Computed properties of Li2InAlS2TeSe (P1)

This crystal was built from Cu2InAlS2Se2 (P1) by making a 3 + 3 superlattice of Se and Te (001) planes (on the ordered crystal's own axes), then replacing Cu by Li.

Method
We optimised the atoms and lattice with plane-wave PBEsol in VASP. We then ran the hybrid HSE06 (VASP) on the result.

Computing times, on virtual CPUs of a shared Intel Xeon server
Method | k-points | One run
PBEsol (VASP) | 4×4×2 | 3.5 min on 6 CPUs
r2SCAN (VASP) | 4×4×2 | 11 min on 8 CPUs
TPSSh (VASP) | 2×2×1 | 5 min on 8 CPUs
HSE06 (VASP) | 3×3×1 | 7.6 min on 16 CPUs
One run is the wall time to compute the 24-atom cell from scratch, at fixed geometry with those k-points, plus any analysis of its bands, orbitals and charges, which differs between methods. Semilocal runs correct the energies, forces and stresses of HSE06 (VASP) for a coarse k-mesh, and a single run's time leaves them out.

Spin-orbit coupling is left out of the properties listed below, though the crystal holds Te. The formation energy's elemental references include the S8 molecule. The HSE06 k-mesh is coarse, which can put its gap about 0.05 eV off.

Structure
Triclinic, P1 (No. 1), with a = 5.870 Å, b = 5.903 Å, c = 17.046 Å, α = 98.4°, β = 99.3°, γ = 90.1°
Al (0.099, 0.168, 0.3294), (0.451, 0.492, 0.9961), (0.795, 0.846, 0.6763)
S (0.262, 0.289, 0.0698), (0.614, 0.650, 0.7541), (0.934, 0.975, 0.4122), (0.845, 0.349, 0.2456), (0.191, 0.689, 0.9213), (0.538, 0.035, 0.5966)
Li (0.986, 0.986, 0.9963), (0.362, 0.327, 0.6819), (0.699, 0.662, 0.3297), (0.562, 0.107, 0.1503), (0.890, 0.442, 0.8373), (0.232, 0.825, 0.5030)
Te (0.348, 0.888, 0.2483), (0.039, 0.564, 0.5942), (0.406, 0.470, 0.4113)
Se (0.670, 0.222, 0.9214), (0.735, 0.765, 0.0724), (0.077, 0.125, 0.7519)
In (0.049, 0.555, 0.1581), (0.385, 0.911, 0.8372), (0.726, 0.240, 0.5045)

Properties
Property | PBEsol | HSE06
Band gap (eV) | 2.03 | 3.02
Formation energy (eV/atom) | −0.937 | n/a
Volume per atom (Å³) | 24.02 | n/a

In PBEsol the gap is indirect; the valence edge is mainly Te p.

Stability
At 0 K, the machine-learned potential PET-MAD-S 1.6 finds no imaginary vibration at the zone centre.